Relaxed structures: PbS

In PbS, a fraction x of the Pb atoms was replaced by Sn. Every composition used one cell of 8 atoms with 4 of these sites, and the atoms and the lattice relaxed.

SnPb3S4 (Pm-3m), unstable to distortion according to a learned potential, relaxed in r2SCAN (VASP):
{"group": "Pm-3m", "cell": {"a": 5.94}, "sites": [["Pb", "3c", 0, 0.5, 0.5], ["S", "1b", 0.5, 0.5, 0.5], ["S", "3d", 0, 0, 0.5], ["Sn", "1a", 0, 0, 0]]}
